Relaxed structures: Co3Ag

Biaxial strain was applied to Co3Ag in the (001) plane. Positive strain is tensile. Indices refer to the conventional cell of the ordered crystal (Pmmm). On the cubic axes of the simpler crystal in which Co and Ag aren't told apart, (001) is of the type {110}. The atoms and the rest of the lattice relaxed, so that the only stress is the imposed one.

Co3Ag (Pmmm), -3% biaxial strain in the (001) plane, spin-polarized, relaxed in PBEsol (VASP):
{"group": "Pmmm", "cell": {"a": 2.52, "b": 3.358, "c": 5.606}, "sites": [["Ag", "1f", 0.5, 0.5, 0], ["Co", "1h", 0.5, 0.5, 0.5], ["Co", "2q", 0, 0, 0.2912]]}

Co3Ag (Pmmm), -1.5% biaxial strain in the (001) plane, spin-polarized, relaxed in PBEsol (VASP):
{"group": "Pmmm", "cell": {"a": 2.559, "b": 3.41, "c": 5.48}, "sites": [["Ag", "1f", 0.5, 0.5, 0], ["Co", "1h", 0.5, 0.5, 0.5], ["Co", "2q", 0, 0, 0.2895]]}

Co3Ag (Pmmm), +1.5% biaxial strain in the (001) plane, spin-polarized, relaxed in PBEsol (VASP):
{"group": "Pmmm", "cell": {"a": 2.637, "b": 3.513, "c": 5.284}, "sites": [["Ag", "1f", 0.5, 0.5, 0], ["Co", "1h", 0.5, 0.5, 0.5], ["Co", "2q", 0, 0, 0.2857]]}

Co3Ag (Pmmm), +3% biaxial strain in the (001) plane, spin-polarized, relaxed in PBEsol (VASP):
{"group": "Pmmm", "cell": {"a": 2.675, "b": 3.565, "c": 5.217}, "sites": [["Ag", "1f", 0.5, 0.5, 0], ["Co", "1h", 0.5, 0.5, 0.5], ["Co", "2q", 0, 0, 0.284]]}

Co3Ag (Pmmm), +3% biaxial strain in the (001) plane, other dimensions held, spin-polarized, relaxed in PBEsol (VASP):
{"group": "Pmmm", "cell": {"a": 2.675, "b": 3.565, "c": 5.367}, "sites": [["Ag", "1f", 0.5, 0.5, 0], ["Co", "1h", 0.5, 0.5, 0.5], ["Co", "2q", 0, 0, 0.2887]]}
